Relaxed structures: VAl3

A uniaxial stress strained VAl3 along [100]. Positive strain is tensile. The atoms and the rest of the lattice relaxed, so that the only stress is the imposed one.

VAl3 (I4/mmm), relaxed in TM (VASP):
{"group": "I4/mmm", "cell": {"a": 3.734, "c": 8.229}, "sites": [["Al", "2b", 0, 0, 0.5], ["Al", "4d", 0, 0.5, 0.25], ["V", "2a", 0, 0, 0]]}

VAl3 (I4/mmm), -1.6% uniaxial strain along [100], relaxed in r2SCAN (our DFT code):
{"group": "Immm", "cell": {"a": 3.684, "b": 3.768, "c": 8.258}, "sites": [["Al", "2c", 0, 0, 0.5], ["Al", "4j", 0, 0.5, 0.2511], ["V", "2a", 0, 0, 0]]}

VAl3 (I4/mmm), -1.6% uniaxial strain along [100], relaxed in PBEsol (our DFT code):
{"group": "Immm", "cell": {"a": 3.678, "b": 3.763, "c": 8.262}, "sites": [["Al", "2c", 0, 0, 0.5], ["Al", "4j", 0, 0.5, 0.2512], ["V", "2a", 0, 0, 0]]}

VAl3 (I4/mmm), -1.6% uniaxial strain along [100], relaxed in LDA (VASP):
{"group": "Immm", "cell": {"a": 3.649, "b": 3.733, "c": 8.209}, "sites": [["Al", "2c", 0, 0, 0.5], ["Al", "4j", 0, 0.5, 0.2512], ["V", "2a", 0, 0, 0]]}

VAl3 (I4/mmm), -1.6% uniaxial strain along [100], relaxed in TM (VASP):
{"group": "Immm", "cell": {"a": 3.674, "b": 3.759, "c": 8.24}, "sites": [["Al", "2c", 0, 0, 0.5], ["Al", "4j", 0, 0.5, 0.251], ["V", "2a", 0, 0, 0]]}

VAl3 (I4/mmm), -1.6% uniaxial strain along [100], relaxed in HSE06 (our DFT code):
{"group": "Immm", "cell": {"a": 3.675, "b": 3.758, "c": 8.262}, "sites": [["Al", "2c", 0, 0, 0.5], ["Al", "4j", 0, 0.5, 0.2514], ["V", "2a", 0, 0, 0]]}

VAl3 (I4/mmm), -0.8% uniaxial strain along [100], relaxed in r2SCAN (our DFT code):
{"group": "Immm", "cell": {"a": 3.714, "b": 3.756, "c": 8.249}, "sites": [["Al", "2c", 0, 0, 0.5], ["Al", "4j", 0, 0.5, 0.2505], ["V", "2a", 0, 0, 0]]}

VAl3 (I4/mmm), -0.8% uniaxial strain along [100], relaxed in PBEsol (our DFT code):
{"group": "Immm", "cell": {"a": 3.708, "b": 3.75, "c": 8.254}, "sites": [["Al", "2c", 0, 0, 0.5], ["Al", "4j", 0, 0.5, 0.2506], ["V", "2a", 0, 0, 0]]}

VAl3 (I4/mmm), -0.8% uniaxial strain along [100], relaxed in LDA (VASP):
{"group": "Immm", "cell": {"a": 3.679, "b": 3.721, "c": 8.2}, "sites": [["Al", "2c", 0, 0, 0.5], ["Al", "4j", 0, 0.5, 0.2506], ["V", "2a", 0, 0, 0]]}

VAl3 (I4/mmm), -0.8% uniaxial strain along [100], relaxed in TM (VASP):
{"group": "Immm", "cell": {"a": 3.704, "b": 3.746, "c": 8.236}, "sites": [["Al", "2c", 0, 0, 0.5], ["Al", "4j", 0, 0.5, 0.2505], ["V", "2a", 0, 0, 0]]}

VAl3 (I4/mmm), -0.8% uniaxial strain along [100], relaxed in HSE06 (our DFT code):
{"group": "Immm", "cell": {"a": 3.705, "b": 3.746, "c": 8.253}, "sites": [["Al", "2c", 0, 0, 0.5], ["Al", "4j", 0, 0.5, 0.2507], ["V", "2a", 0, 0, 0]]}

VAl3 (I4/mmm), +0.8% uniaxial strain along [100], relaxed in r2SCAN (our DFT code):
{"group": "Immm", "cell": {"a": 3.733, "b": 3.774, "c": 8.234}, "sites": [["Al", "2c", 0, 0, 0.5], ["Al", "4j", 0, 0.5, 0.2505], ["V", "2a", 0, 0, 0]]}

VAl3 (I4/mmm), +0.8% uniaxial strain along [100], relaxed in PBEsol (our DFT code):
{"group": "Immm", "cell": {"a": 3.726, "b": 3.768, "c": 8.239}, "sites": [["Al", "2c", 0, 0, 0.5], ["Al", "4j", 0, 0.5, 0.2506], ["V", "2a", 0, 0, 0]]}

VAl3 (I4/mmm), +0.8% uniaxial strain along [100], relaxed in LDA (VASP):
{"group": "Immm", "cell": {"a": 3.697, "b": 3.738, "c": 8.186}, "sites": [["Al", "2c", 0, 0, 0.5], ["Al", "4j", 0, 0.5, 0.2506], ["V", "2a", 0, 0, 0]]}

VAl3 (I4/mmm), +0.8% uniaxial strain along [100], relaxed in TM (VASP):
{"group": "Immm", "cell": {"a": 3.723, "b": 3.764, "c": 8.218}, "sites": [["Al", "2c", 0, 0, 0.5], ["Al", "4j", 0, 0.5, 0.2505], ["V", "2a", 0, 0, 0]]}

VAl3 (I4/mmm), +0.8% uniaxial strain along [100], relaxed in HSE06 (our DFT code):
{"group": "Immm", "cell": {"a": 3.723, "b": 3.764, "c": 8.238}, "sites": [["Al", "2c", 0, 0, 0.5], ["Al", "4j", 0, 0.5, 0.2507], ["V", "2a", 0, 0, 0]]}

VAl3 (I4/mmm), +1.6% uniaxial strain along [100], relaxed in r2SCAN (our DFT code):
{"group": "Immm", "cell": {"a": 3.722, "b": 3.804, "c": 8.228}, "sites": [["Al", "2c", 0, 0, 0.5], ["Al", "4j", 0, 0.5, 0.2511], ["V", "2a", 0, 0, 0]]}

VAl3 (I4/mmm), +1.6% uniaxial strain along [100], relaxed in PBEsol (our DFT code):
{"group": "Immm", "cell": {"a": 3.715, "b": 3.798, "c": 8.234}, "sites": [["Al", "2c", 0, 0, 0.5], ["Al", "4j", 0, 0.5, 0.2511], ["V", "2a", 0, 0, 0]]}

VAl3 (I4/mmm), +1.6% uniaxial strain along [100], relaxed in LDA (VASP):
{"group": "Immm", "cell": {"a": 3.685, "b": 3.768, "c": 8.181}, "sites": [["Al", "2c", 0, 0, 0.5], ["Al", "4j", 0, 0.5, 0.2512], ["V", "2a", 0, 0, 0]]}

VAl3 (I4/mmm), +1.6% uniaxial strain along [100], relaxed in TM (VASP):
{"group": "Immm", "cell": {"a": 3.712, "b": 3.794, "c": 8.212}, "sites": [["Al", "2c", 0, 0, 0.5], ["Al", "4j", 0, 0.5, 0.2509], ["V", "2a", 0, 0, 0]]}

VAl3 (I4/mmm), +1.6% uniaxial strain along [100], relaxed in HSE06 (our DFT code):
{"group": "Immm", "cell": {"a": 3.712, "b": 3.794, "c": 8.232}, "sites": [["Al", "2c", 0, 0, 0.5], ["Al", "4j", 0, 0.5, 0.2513], ["V", "2a", 0, 0, 0]]}

VAl3 (I4/mmm), +1.6% uniaxial strain along [100], other dimensions held, relaxed in r2SCAN (our DFT code):
{"group": "Immm", "cell": {"a": 3.744, "b": 3.804, "c": 8.241}, "sites": [["Al", "2c", 0, 0, 0.5], ["Al", "4j", 0, 0.5, 0.2508], ["V", "2a", 0, 0, 0]]}

VAl3 (I4/mmm), +1.6% uniaxial strain along [100], other dimensions held, relaxed in PBEsol (our DFT code):
{"group": "Immm", "cell": {"a": 3.738, "b": 3.798, "c": 8.246}, "sites": [["Al", "2c", 0, 0, 0.5], ["Al", "4j", 0, 0.5, 0.2508], ["V", "2a", 0, 0, 0]]}

VAl3 (I4/mmm), +1.6% uniaxial strain along [100], other dimensions held, relaxed in LDA (VASP):
{"group": "Immm", "cell": {"a": 3.709, "b": 3.768, "c": 8.192}, "sites": [["Al", "2c", 0, 0, 0.5], ["Al", "4j", 0, 0.5, 0.2508], ["V", "2a", 0, 0, 0]]}

VAl3 (I4/mmm), +1.6% uniaxial strain along [100], other dimensions held, relaxed in TM (VASP):
{"group": "Immm", "cell": {"a": 3.734, "b": 3.794, "c": 8.229}, "sites": [["Al", "2c", 0, 0, 0.5], ["Al", "4j", 0, 0.5, 0.2507], ["V", "2a", 0, 0, 0]]}

VAl3 (I4/mmm), +1.6% uniaxial strain along [100], other dimensions held, relaxed in HSE06 (our DFT code):
{"group": "Immm", "cell": {"a": 3.735, "b": 3.794, "c": 8.245}, "sites": [["Al", "2c", 0, 0, 0.5], ["Al", "4j", 0, 0.5, 0.251], ["V", "2a", 0, 0, 0]]}
